Relaxed structures: TaPt3Se6Te2

One point defect at a time was put into TaPt3Se6Te2: Se vacancy (site 1 of 6); Te-on-Pt antisite (site 3 of 3). The perfect cell has 36 atoms. Its lattice was held, and the atoms relaxed.

TaPt3Se6Te2 (P3m1), relaxed in r2SCAN+D3(BJ):
{"group": "P3m1", "cell": {"a": 3.731, "c": 23.066}, "sites": [["Pt", "1a", 0, 0, 0.508], ["Pt", "1a", 0, 0, 0.7635], ["Pt", "1a", 0, 0, 0.9905], ["Se", "1b", "1/3", "2/3", 0.1719], ["Se", "1b", "1/3", "2/3", 0.7071], ["Se", "1b", "1/3", "2/3", 0.9346], ["Se", "1c", "2/3", "1/3", 0.0468], ["Se", "1c", "2/3", "1/3", 0.3042], ["Se", "1c", "2/3", "1/3", 0.8196], ["Ta", "1a", 0, 0, 0.238], ["Te", "1b", "1/3", "2/3", 0.4412], ["Te", "1c", "2/3", "1/3", 0.5745]]}

TaPt3Se6Te2 (P3m1), relaxed in rVV10:
{"group": "P3m1", "cell": {"a": 3.826, "c": 22.541}, "sites": [["Pt", "1a", 0, 0, 0.0113], ["Pt", "1a", 0, 0, 0.2401], ["Pt", "1a", 0, 0, 0.4876], ["Se", "1b", "1/3", "2/3", 0.0695], ["Se", "1b", "1/3", "2/3", 0.2986], ["Se", "1b", "1/3", "2/3", 0.829], ["Se", "1c", "2/3", "1/3", 0.1814], ["Se", "1c", "2/3", "1/3", 0.6926], ["Se", "1c", "2/3", "1/3", 0.9527], ["Ta", "1a", 0, 0, 0.7609], ["Te", "1b", "1/3", "2/3", 0.5572], ["Te", "1c", "2/3", "1/3", 0.4192]]}

A neutral Se vacancy (site 1 of 6) in TaPt3Se6Te2 (P3m1), 36-atom cell, relaxed in r2SCAN+D3(BJ):
{"group": "P31m", "cell": {"a": 6.463, "c": 23.066}, "sites": [["Pt", "3c", 0, 0.3334, 0.7637], ["Pt", "3c", 0, 0.3338, 0.9911], ["Pt", "3c", 0, 0.3341, 0.508], ["Se", "1a", 0, 0, 0.7075], ["Se", "1a", 0, 0, 0.9357], ["Se", "2b", "1/3", "2/3", 0.168], ["Se", "2b", "1/3", "2/3", 0.7073], ["Se", "2b", "1/3", "2/3", 0.935], ["Se", "3c", 0, 0.667, 0.8199], ["Se", "3c", 0, 0.6693, 0.0477], ["Se", "3c", 0, 0.7066, 0.3014], ["Ta", "3c", 0, 0.4024, 0.241], ["Te", "1a", 0, 0, 0.4419], ["Te", "2b", "1/3", "2/3", 0.4407], ["Te", "3c", 0, 0.6679, 0.5745]]}

A neutral Se vacancy (site 1 of 6) in TaPt3Se6Te2 (P3m1), 36-atom cell, relaxed in rVV10:
{"group": "P31m", "cell": {"a": 6.626, "c": 22.541}, "sites": [["Pt", "3c", 0, 0.3335, 0.7604], ["Pt", "3c", 0, 0.3341, 0.9891], ["Pt", "3c", 0, 0.3343, 0.5129], ["Se", "1a", 0, 0, 0.7021], ["Se", "1a", 0, 0, 0.9315], ["Se", "2b", "1/3", "2/3", 0.1662], ["Se", "2b", "1/3", "2/3", 0.7019], ["Se", "2b", "1/3", "2/3", 0.9309], ["Se", "3c", 0, 0.6674, 0.8192], ["Se", "3c", 0, 0.6705, 0.048], ["Se", "3c", 0, 0.7079, 0.3035], ["Ta", "3c", 0, 0.403, 0.2417], ["Te", "1a", 0, 0, 0.4441], ["Te", "2b", "1/3", "2/3", 0.4427], ["Te", "3c", 0, 0.668, 0.5812]]}

A neutral Te-on-Pt antisite (site 3 of 3) in TaPt3Se6Te2 (P3m1), 36-atom cell, relaxed in r2SCAN+D3(BJ):
{"group": "P31m", "cell": {"a": 6.463, "c": 23.066}, "sites": [["Pt", "1a", 0, 0, 0.5019], ["Pt", "1a", 0, 0, 0.9955], ["Pt", "2b", "1/3", "2/3", 0.5049], ["Pt", "2b", "1/3", "2/3", 0.7629], ["Pt", "2b", "1/3", "2/3", 0.995], ["Se", "3c", 0, 0.3331, 0.3046], ["Se", "3c", 0, 0.3337, 0.0512], ["Se", "3c", 0, 0.3528, 0.8253], ["Se", "3c", 0, 0.6312, 0.6991], ["Se", "3c", 0, 0.6666, 0.1726], ["Se", "3c", 0, 0.6676, 0.9392], ["Ta", "1a", 0, 0, 0.2385], ["Ta", "2b", "1/3", "2/3", 0.2385], ["Te", "1a", 0, 0, 0.7612], ["Te", "3c", 0, 0.3274, 0.5706], ["Te", "3c", 0, 0.6624, 0.4374]]}

A neutral Te-on-Pt antisite (site 3 of 3) in TaPt3Se6Te2 (P3m1), 36-atom cell, relaxed in rVV10:
{"group": "P31m", "cell": {"a": 6.626, "c": 22.541}, "sites": [["Pt", "1a", 0, 0, 0.5059], ["Pt", "1a", 0, 0, 0.9944], ["Pt", "2b", "1/3", "2/3", 0.5078], ["Pt", "2b", "1/3", "2/3", 0.7593], ["Pt", "2b", "1/3", "2/3", 0.9935], ["Se", "3c", 0, 0.3332, 0.3075], ["Se", "3c", 0, 0.334, 0.0519], ["Se", "3c", 0, 0.3609, 0.8251], ["Se", "3c", 0, 0.6414, 0.6939], ["Se", "3c", 0, 0.6666, 0.1715], ["Se", "3c", 0, 0.6684, 0.9355], ["Ta", "1a", 0, 0, 0.2395], ["Ta", "2b", "1/3", "2/3", 0.2394], ["Te", "1a", 0, 0, 0.7614], ["Te", "3c", 0, 0.33, 0.576], ["Te", "3c", 0, 0.6652, 0.4382]]}
